Relaxed structures: BeZn2S3

One point defect at a time was put into BeZn2S3: Zn vacancy (site 1 of 2); Be interstitial. The perfect cell has 24 atoms. Its lattice was held, and the atoms relaxed.

BeZn2S3 (P3m1), relaxed in r2SCAN (VASP):
{"group": "P3m1", "cell": {"a": 3.691, "c": 9.077}, "sites": [["Be", "1c", "2/3", "1/3", 0.3314], ["S", "1a", 0, 0, 0.7523], ["S", "1b", "1/3", "2/3", 0.401], ["S", "1c", "2/3", "1/3", 0.1011], ["Zn", "1a", 0, 0, 0.0071], ["Zn", "1b", "1/3", "2/3", 0.6571]]}

BeZn2S3 (P3m1), relaxed in LDA (VASP):
{"group": "P3m1", "cell": {"a": 3.638, "c": 8.945}, "sites": [["Be", "1b", "1/3", "2/3", 0.6676], ["S", "1a", 0, 0, 0.5995], ["S", "1b", "1/3", "2/3", 0.8986], ["S", "1c", "2/3", "1/3", 0.2478], ["Zn", "1a", 0, 0, 0.3434], ["Zn", "1c", "2/3", "1/3", 0.9932]]}

A neutral Zn vacancy (site 1 of 2) in BeZn2S3 (P3m1), 24-atom cell, relaxed in r2SCAN (VASP):
{"group": "P3m1", "cell": {"a": 7.382, "c": 9.077}, "sites": [["Be", "1c", "2/3", "1/3", 0.3318], ["Be", "3d", 0.1671, 0.3343, 0.3269], ["S", "1a", 0, 0, 0.4003], ["S", "1b", "1/3", "2/3", 0.7655], ["S", "1c", "2/3", "1/3", 0.0997], ["S", "3d", 0.172, 0.344, 0.0986], ["S", "3d", 0.3348, 0.1674, 0.7526], ["S", "3d", 0.5002, 0.0004, 0.4008], ["Zn", "1a", 0, 0, 0.6564], ["Zn", "3d", 0.0124, 0.5062, 0.658], ["Zn", "3d", 0.3273, 0.1637, 0.0095]]}

A neutral Zn vacancy (site 1 of 2) in BeZn2S3 (P3m1), 24-atom cell, relaxed in PBEsol (Quantum ESPRESSO):
{"group": "P3m1", "cell": {"a": 7.333, "c": 9.021}, "sites": [["Be", "1b", "1/3", "2/3", 0.3327], ["Be", "3d", 0.3322, 0.1661, 0.3268], ["S", "1a", 0, 0, 0.7695], ["S", "1b", "1/3", "2/3", 0.1003], ["S", "1c", "2/3", "1/3", 0.3984], ["S", "3d", 0.0016, 0.5008, 0.7529], ["S", "3d", 0.1667, 0.3334, 0.4004], ["S", "3d", 0.3172, 0.1586, 0.0976], ["Zn", "1c", "2/3", "1/3", 0.6552], ["Zn", "3d", 0.16, 0.32, 0.6578], ["Zn", "3d", 0.5036, 0.0072, 0.0103]]}

A neutral Zn vacancy (site 1 of 2) in BeZn2S3 (P3m1), 24-atom cell, relaxed in LDA (VASP):
{"group": "P3m1", "cell": {"a": 7.276, "c": 8.945}, "sites": [["Be", "1b", "1/3", "2/3", 0.3331], ["Be", "3d", 0.3319, 0.166, 0.3267], ["S", "1a", 0, 0, 0.7703], ["S", "1b", "1/3", "2/3", 0.1001], ["S", "1c", "2/3", "1/3", 0.3982], ["S", "3d", 0.0015, 0.5007, 0.7528], ["S", "3d", 0.1666, 0.3332, 0.4007], ["S", "3d", 0.3159, 0.158, 0.0966], ["Zn", "1c", "2/3", "1/3", 0.6553], ["Zn", "3d", 0.1601, 0.3202, 0.6584], ["Zn", "3d", 0.5037, 0.0073, 0.0101]]}

A neutral Be interstitial in BeZn2S3 (P3m1), 24-atom cell, relaxed in r2SCAN (VASP):
25
Lattice="7.3825 0 0 -3.6912 6.3934 0 0 0 9.0774" pbc="T T T"
Zn 1.791 3.149 0.073
Zn 5.444 3.149 0.073
S 1.825 0.986 0.811
S 5.41 0.986 0.811
S 3.617 4.273 0.927
S -0.074 4.16 0.966
Be 1.77 1.008 2.883
Be 5.465 1.008 2.883
Be 3.617 4.208 2.986
Be -0.074 3.877 3.123
S -0.074 1.838 3.45
S 3.617 2.138 3.586
S -1.929 5.419 3.655
S 1.781 5.419 3.655
Be -0.074 5.218 4.752
Zn -0.074 3.12 5.467
Zn 3.617 2.136 5.917
Zn -2.201 5.336 6.102
Zn 2.053 5.336 6.102
S -0.074 6.326 6.62
S -0.074 0.343 6.81
S 1.829 3.197 6.853
S 5.405 3.197 6.853
Zn -0.074 6.231 9.066
Zn 3.617 6.383 9.062

A neutral Be interstitial in BeZn2S3 (P3m1), 24-atom cell, relaxed in PBEsol (Quantum ESPRESSO):
25
Lattice="7.3332 0 0 -3.6666 6.3507 0 0 0 9.0209" pbc="T T T"
Zn 1.788 3.127 0.076
Zn 5.399 3.127 0.076
S 1.814 0.977 0.808
S 5.373 0.977 0.808
S 3.593 4.255 0.928
S -0.073 4.126 0.961
Be 1.767 1.003 2.87
Be 5.419 1.003 2.87
Be 3.593 4.191 2.984
Be -0.073 3.874 3.103
S -0.073 1.824 3.427
S 3.593 2.115 3.555
S -1.905 5.37 3.623
S 1.758 5.37 3.623
Be -0.073 5.195 4.749
Zn -0.073 3.087 5.433
Zn 3.593 2.117 5.872
Zn -2.192 5.296 6.062
Zn 2.046 5.296 6.062
S -0.073 6.285 6.588
S -0.073 0.373 6.748
S 1.815 3.168 6.811
S 5.371 3.168 6.811
Zn -0.073 6.182 9.002
Zn 3.593 6.346 8.992

A neutral Be interstitial in BeZn2S3 (P3m1), 24-atom cell, relaxed in LDA (VASP):
25
Lattice="7.2761 0 0 -3.638 6.3013 0 0 0 8.945" pbc="T T T"
Zn 1.772 3.102 0.074
Zn 5.359 3.102 0.074
S 1.8 0.968 0.799
S 5.33 0.968 0.799
S 3.565 4.221 0.915
S -0.073 4.096 0.951
Be 1.757 0.994 2.848
Be 5.374 0.994 2.848
Be 3.565 4.157 2.961
Be -0.073 3.843 3.081
S -0.073 1.806 3.401
S 3.565 2.094 3.53
S -1.89 5.323 3.594
S 1.744 5.323 3.594
Be -0.073 5.15 4.711
Zn -0.073 3.06 5.389
Zn 3.565 2.098 5.829
Zn -2.176 5.262 6.006
Zn 2.03 5.262 6.006
S -0.073 6.235 6.537
S -0.073 0.38 6.69
S 1.802 3.149 6.752
S 5.329 3.149 6.752
Zn -0.073 6.133 8.919
Zn 3.565 6.297 8.916
